Relaxed structures: AlH3

Hydrostatic pressure was applied to AlH3. The atoms and the lattice relaxed at each pressure.

AlH3 (R-3c), relaxed in PW91 (GPAW):
{"group": "R-3c", "cell": {"a": 4.467, "c": 11.815}, "sites": [["Al", "6b", 0, 0, 0], ["H", "18e", 0, 0.3723, 0.75]]}

AlH3 (R-3c), relaxed in WC (SIESTA):
{"group": "R-3c", "cell": {"a": 4.333, "c": 11.845}, "sites": [["Al", "6b", 0, 0, 0], ["H", "18e", 0, 0.3371, 0.25]]}

AlH3 (R-3c), at 1.5 GPa, relaxed in PBE (VASP):
{"group": "R-3c", "cell": {"a": 4.378, "c": 11.763}, "sites": [["Al", "6b", 0, 0, 0], ["H", "18e", 0, 0.3581, 0.25]]}

AlH3 (R-3c), at 1.5 GPa, relaxed in r2SCAN (VASP):
{"group": "R-3c", "cell": {"a": 4.346, "c": 11.68}, "sites": [["Al", "6b", 0, 0, 0], ["H", "18e", 0, 0.3611, 0.25]]}

AlH3 (R-3c), at 1.5 GPa, relaxed in WC (SIESTA):
{"group": "R-3c", "cell": {"a": 4.26, "c": 11.753}, "sites": [["Al", "6b", 0, 0, 0], ["H", "18e", 0, 0.3275, 0.75]]}

AlH3 (R-3c), at 3 GPa, relaxed in PBE (VASP):
{"group": "R-3c", "cell": {"a": 4.307, "c": 11.696}, "sites": [["Al", "6b", 0, 0, 0], ["H", "18e", 0, 0.3482, 0.75]]}

AlH3 (R-3c), at 3 GPa, relaxed in r2SCAN (VASP):
{"group": "R-3c", "cell": {"a": 4.287, "c": 11.625}, "sites": [["Al", "6b", 0, 0, 0], ["H", "18e", 0, 0.3535, 0.25]]}

AlH3 (R-3c), at 3 GPa, relaxed in WC (SIESTA):
{"group": "R-3c", "cell": {"a": 4.207, "c": 11.669}, "sites": [["Al", "6b", 0, 0, 0], ["H", "18e", 0, 0.3207, 0.25]]}

AlH3 (R-3c), at 4.5 GPa, relaxed in PBE (VASP):
{"group": "R-3c", "cell": {"a": 4.249, "c": 11.637}, "sites": [["Al", "6b", 0, 0, 0], ["H", "18e", 0, 0.3407, 0.25]]}

AlH3 (R-3c), at 4.5 GPa, relaxed in PW91 (GPAW):
{"group": "R-3c", "cell": {"a": 4.247, "c": 11.625}, "sites": [["Al", "6b", 0, 0, 0], ["H", "18e", 0, 0.3415, 0.75]]}

AlH3 (R-3c), at 4.5 GPa, relaxed in r2SCAN (VASP):
{"group": "R-3c", "cell": {"a": 4.237, "c": 11.571}, "sites": [["Al", "6b", 0, 0, 0], ["H", "18e", 0, 0.3472, 0.75]]}

AlH3 (R-3c), at 4.5 GPa, relaxed in WC (SIESTA):
{"group": "R-3c", "cell": {"a": 4.163, "c": 11.593}, "sites": [["Al", "6b", 0, 0, 0], ["H", "18e", 0, 0.3151, 0.75]]}
